Relaxed structures: BaIrCu

Films of BaIrCu with (100) faces were cut to different thicknesses. Each has the bulk's composition, and bare surfaces. Indices refer to the conventional cell of the ordered crystal (C2/m). The in-plane lattice was held at the bulk's, and all atoms relaxed.

BaIrCu (C2/m), relaxed in PBEsol:
{"group": "C2/m", "cell": {"a": 11.545, "b": 4.412, "c": 6.062, "beta": 113.46}, "sites": [["Ba", "4i", 0.1057, 0, 0.3074], ["Cu", "4i", 0.0973, 0.5, 0.6948], ["Ir", "4i", 0.2157, 0, 0.9121]]}

The (100) surface of BaIrCu (C2/m), 5.3 Å film, relaxed in r2SCAN:
6
Lattice="4.4428 0 0 0 6.1605 0 0 0 16.2336" pbc="T T F"
Ba 0 5.011 6.472
Cu 2.221 2.383 6.648
Ir 0 1.644 7.802
Ir 2.221 0.694 8.432
Cu 0 6.116 9.586
Ba 2.221 3.487 9.762

The (100) surface of BaIrCu (C2/m), 5.3 Å film, relaxed in PBEsol:
6
Lattice="4.4122 0 0 0 6.0621 0 0 0 16.2336" pbc="T T F"
Ba 0 4.935 6.498
Cu 2.206 2.378 6.668
Ir 0 1.64 7.808
Ir 2.206 0.661 8.426
Cu 0 5.984 9.565
Ba 2.206 3.427 9.736

The (100) surface of BaIrCu (C2/m), 10.6 Å film, relaxed in r2SCAN:
12
Lattice="4.4428 0 0 0 6.1605 0 0 0 21.5236" pbc="T T F"
Ba 0 5.087 6.353
Cu 2.221 2.384 6.597
Ir 0 1.573 7.8
Ir 2.221 0.747 8.442
Ba 2.221 3.753 9.613
Cu 0 6.133 9.709
Cu 0 4.704 11.815
Ba 2.221 0.923 11.91
Ir 2.221 3.929 13.082
Ir 0 3.103 13.724
Cu 2.221 2.292 14.926
Ba 0 5.75 15.171

The (100) surface of BaIrCu (C2/m), 10.6 Å film, relaxed in PBEsol:
12
Lattice="4.4122 0 0 0 6.0621 0 0 0 21.5236" pbc="T T F"
Ba 0 5.005 6.44
Cu 2.206 2.374 6.643
Ir 0 1.588 7.825
Ir 2.206 0.731 8.479
Ba 2.206 3.693 9.635
Cu 0 6.036 9.719
Cu 0 4.627 11.805
Ba 2.206 0.909 11.888
Ir 2.206 3.87 13.045
Ir 0 3.013 13.699
Cu 2.206 2.228 14.881
Ba 0 5.659 15.083

The (100) surface of BaIrCu (C2/m), 15.9 Å film, relaxed in r2SCAN:
18
Lattice="4.4428 0 0 0 6.1605 0 0 0 26.8136" pbc="T T F"
Ba 0 5.104 6.289
Cu 2.221 2.392 6.551
Ir 0 1.567 7.773
Ir 2.221 0.762 8.408
Ba 2.221 3.772 9.539
Cu 0 6.121 9.683
Ba 2.221 0.948 11.824
Cu 0 4.667 11.767
Ir 2.221 3.868 13.068
Ir 0 3.146 13.746
Cu 2.221 2.347 15.047
Ba 0 6.066 14.989
Cu 2.221 0.893 17.131
Ba 0 3.242 17.274
Ir 0 0.091 18.406
Ir 2.221 5.447 19.041
Cu 0 4.622 20.263
Ba 2.221 1.91 20.525

The (100) surface of BaIrCu (C2/m), 15.9 Å film, relaxed in PBEsol:
18
Lattice="4.4122 0 0 0 6.0621 0 0 0 26.8136" pbc="T T F"
Ba 0 5.021 6.414
Cu 2.206 2.385 6.631
Ir 0 1.589 7.83
Ir 2.206 0.751 8.48
Ba 2.206 3.718 9.599
Cu 0 6.035 9.726
Cu 0 4.599 11.785
Ba 2.206 0.937 11.851
Ir 2.206 3.827 13.059
Ir 0 3.075 13.754
Cu 2.206 2.303 15.028
Ba 0 5.965 14.963
Cu 2.206 0.867 17.087
Ba 0 3.184 17.214
Ir 0 0.088 18.334
Ir 2.206 5.313 18.984
Cu 0 4.517 20.183
Ba 2.206 1.881 20.4

The (100) surface of BaIrCu (C2/m), 21.2 Å film, relaxed in r2SCAN:
24
Lattice="4.4428 0 0 0 6.1605 0 0 0 32.1036" pbc="T T F"
Ba 0 5.092 6.258
Cu 2.221 2.366 6.519
Ir 0 1.552 7.734
Ir 2.221 0.742 8.382
Ba 2.221 3.757 9.497
Cu 0 6.104 9.646
Cu 0 4.649 11.74
Ba 2.221 0.945 11.775
Ir 2.221 3.856 13.034
Ir 0 3.137 13.727
Ba 0 6.076 14.913
Cu 2.221 2.332 15.016
Cu 2.221 0.86 17.087
Ba 0 3.276 17.191
Ir 0 0.055 18.377
Ir 2.221 5.496 19.07
Ba 2.221 2.247 20.329
Cu 0 4.703 20.364
Cu 0 3.248 22.457
Ba 2.221 5.595 22.607
Ir 2.221 2.449 23.721
Ir 0 1.64 24.37
Cu 2.221 0.826 25.585
Ba 0 4.26 25.846

The (100) surface of BaIrCu (C2/m), 21.2 Å film, relaxed in PBEsol:
24
Lattice="4.4122 0 0 0 6.0621 0 0 0 32.1036" pbc="T T F"
Ba 0 5.015 6.415
Cu 2.206 2.369 6.633
Ir 0 1.577 7.828
Ir 2.206 0.738 8.486
Ba 2.206 3.708 9.592
Cu 0 6.022 9.726
Ba 2.206 0.936 11.838
Cu 0 4.584 11.791
Ir 2.206 3.817 13.062
Ir 0 3.075 13.771
Ba 0 5.98 14.923
Cu 2.206 2.295 15.036
Cu 2.206 0.846 17.067
Ba 0 3.222 17.18
Ir 0 0.066 18.333
Ir 2.206 5.386 19.042
Ba 2.206 2.205 20.266
Cu 0 4.619 20.312
Cu 0 3.18 22.378
Ba 2.206 5.494 22.511
Ir 2.206 2.402 23.618
Ir 0 1.564 24.275
Cu 2.206 0.771 25.47
Ba 0 4.188 25.689
